Relaxed structures: CuSO4

One point defect at a time was put into a sheet of CuSO4: O vacancy (2-fold site); Cu vacancy. The perfect cell has 24 atoms. Its lattice was held, and the atoms relaxed.

A sheet of CuSO4, spin-polarized, relaxed in PBEsol:
24
Lattice="-6.7379 -4.7757 0 6.7379 -4.7757 0 0 0 16.0418" pbc="T T F"
O -3.797 -5.976 6.516
O 0.428 -5.976 6.516
O 2.941 -5.976 6.516
O 0.428 -1.2 6.516
S 1.684 -6.502 7.126
S 1.684 -1.726 7.126
O 1.684 -7.951 7.239
O 1.684 -3.176 7.239
O -1.684 -3.779 7.524
O 5.053 -3.779 7.524
Cu -3.369 -4.776 8.021
Cu 0 -4.776 8.021
Cu 3.369 -4.776 8.021
Cu 0 0 8.021
O -5.053 -5.772 8.518
O 1.684 -5.772 8.518
O -1.684 -6.376 8.803
O -1.684 -1.6 8.803
S -1.684 -7.825 8.916
S -1.684 -3.049 8.916
O -0.428 -8.351 9.525
O -2.941 -3.576 9.525
O -0.428 -3.576 9.525
O 3.797 -3.576 9.525

A neutral O vacancy (2-fold site) in a sheet of CuSO4, 24-atom cell, spin-polarized, relaxed in PBEsol:
23
Lattice="-6.7379 -4.7757 0 6.7379 -4.7757 0 0 0 16.0418" pbc="T T F"
O -3.832 -5.97 6.46
O 0.521 -5.921 6.548
O 0.398 -1.153 6.486
S 1.815 -6.456 7.147
S 1.652 -1.711 7.08
O 1.634 -3.16 7.181
O 1.759 -7.932 7.281
O -1.688 -3.795 7.511
O 4.951 -3.874 7.572
Cu 0.033 -9.455 7.958
Cu -3.355 -4.833 8.005
Cu 0.055 -4.735 8.014
Cu 3.385 -4.953 8.208
O -5.064 -5.769 8.478
O 1.686 -5.754 8.602
O -1.739 -6.392 8.705
O -1.778 -1.622 8.769
S -1.724 -7.831 8.922
S -1.709 -3.077 8.901
O -0.411 -8.298 9.469
O -2.929 -3.648 9.534
O -0.424 -3.523 9.505
O 3.823 -3.552 9.648

A neutral Cu vacancy in a sheet of CuSO4, 24-atom cell, spin-polarized, relaxed in PBEsol:
23
Lattice="-6.7379 -4.7757 0 6.7379 -4.7757 0 0 0 16.0418" pbc="T T F"
O 3.017 -5.63 6.447
O 0.519 -5.9 6.54
O -3.923 -5.929 6.59
O 0.314 -1.237 6.596
O 1.997 -7.773 7.105
S 1.84 -6.352 7.071
S 1.508 -1.698 7.232
O 4.956 -3.757 7.438
O 1.599 -3.161 7.376
O -1.873 -3.916 7.562
Cu 0 -4.776 8.021
Cu 3.413 -4.59 7.966
Cu -3.413 -4.961 8.076
O 1.873 -5.635 8.48
O -4.956 -5.794 8.604
O -1.599 -6.391 8.666
S -1.508 -7.854 8.81
O -1.997 -1.779 8.937
S -1.84 -3.2 8.97
O -0.314 -8.314 9.446
O -0.519 -3.651 9.502
O 3.923 -3.622 9.452
O -3.017 -3.922 9.595
